Relaxed structures: SnBiSbS4

One point defect at a time was put into a sheet of SnBiSbS4: Sn vacancy; S vacancy (next to 3 Bi). The perfect cell has 28 atoms. Its lattice was held, and the atoms relaxed.

A neutral Sn vacancy in a sheet of SnBiSbS4, 28-atom cell, relaxed in PBEsol (VASP):
27
Lattice="7.9144 0 0 -3.9572 6.854 0 0 0 22.9102" pbc="T T F"
S 0 0 6.654
S -1.915 3.464 6.663
S 1.915 3.464 6.663
S 0 6.781 6.663
Bi 0 2.28 8.114
Bi 3.957 2.285 8.144
Bi -1.983 5.714 8.114
Bi 1.983 5.714 8.114
S 2.036 1.175 9.961
S 5.878 1.175 9.961
S 3.957 4.503 9.961
S 0 4.569 9.989
Sn 3.957 0.015 11.541
Sn 1.991 3.42 11.541
Sn 5.923 3.42 11.541
S 3.957 2.285 13.129
S 0 2.381 13.134
S -1.895 5.663 13.134
S 1.895 5.663 13.134
Sb 0 4.569 14.771
Sb 1.997 1.153 14.869
Sb 5.918 1.153 14.869
Sb 3.957 4.548 14.869
S 0 0 16.222
S 3.957 0.148 16.222
S 2.107 3.353 16.222
S 5.807 3.353 16.222

A neutral S vacancy (next to 3 Bi) in a sheet of SnBiSbS4, 28-atom cell, relaxed in PBEsol (VASP):
27
Lattice="7.9144 0 0 -3.9572 6.854 0 0 0 22.9102" pbc="T T F"
S -1.955 3.44 6.574
S 1.955 3.44 6.574
S 0 6.827 6.574
Bi 3.957 2.285 7.933
Bi 0 2.186 7.999
Bi -2.064 5.761 7.999
Bi 2.064 5.761 7.999
S 0 4.569 9.79
S 1.972 1.138 9.86
S 5.943 1.138 9.86
S 3.957 4.577 9.86
Sn -1.964 3.436 11.541
Sn 1.964 3.436 11.541
Sn 0 6.837 11.541
Sn 0 0 11.557
S 0 2.302 13.216
S 3.957 2.285 13.201
S -1.964 5.703 13.216
S 1.964 5.703 13.216
Sb 1.985 1.146 15.002
Sb 5.929 1.146 15.002
Sb 0 4.569 14.998
Sb 3.957 4.562 15.002
S 0 0 16.343
S 3.957 0.002 16.359
S 1.98 3.426 16.359
S 5.934 3.426 16.359
